Relaxed structures: WSSe

The amount of As in WSSe was varied, by putting it in place of one Se atom (site 4 of 4) in cells of 24 and 12 atoms. In each cell the atoms and the lattice relaxed.

As substituting for Se (site 4 of 4) in WSSe (Cm), 12.5% As, relaxed in PBE+D3(BJ) (GPAW):
24
Lattice="-1.1345 -3.217 5.448 1.134 -3.217 -5.4482 12.7201 1.6093 -0.1662" pbc="T T T"
W 10.39 -1.608 -4.461
As 2.113 -3.217 -3.349
S 8.509 -1.608 -2.947
Se 5.545 -3.217 -2.63
Se 11.689 -1.608 -2.282
W 9.811 -3.215 -1.704
W 9.812 -0.001 -1.704
W 3.476 -3.216 -1.188
Se 1.603 -4.822 -0.607
Se 1.603 -1.611 -0.607
S 7.907 -3.217 -0.216
S 7.907 0.001 -0.217
S 4.784 -4.827 0.049
S 4.785 -1.607 0.049
S 10.963 -3.218 0.413
S 10.963 0.002 0.413
W 9.255 -1.608 0.986
W 2.908 -4.854 1.558
W 2.909 -1.58 1.558
Se 1.063 -3.216 2.114
S 7.376 -1.608 2.502
Se 4.381 -3.217 2.811
Se 10.55 -1.608 3.169
W 2.335 -3.217 4.296

As substituting for Se (site 4 of 4) in WSSe (Cm), 25% As, relaxed in PBE+D3(BJ) (GPAW):
12
Lattice="0 3.2166 0 -1.1251 0 5.4288 12.6954 -1.6083 -0.1492" pbc="T T T"
S 4.736 1.608 0.049
S 10.966 0 0.435
W 9.259 1.608 1.004
W 2.879 1.608 1.598
As 0.942 0 2.078
S 7.38 1.608 2.515
Se 4.411 0 2.809
Se 10.563 1.608 3.176
W 8.687 0 3.752
W 2.338 0 4.204
Se 0.481 1.608 4.823
S 6.78 0 5.235
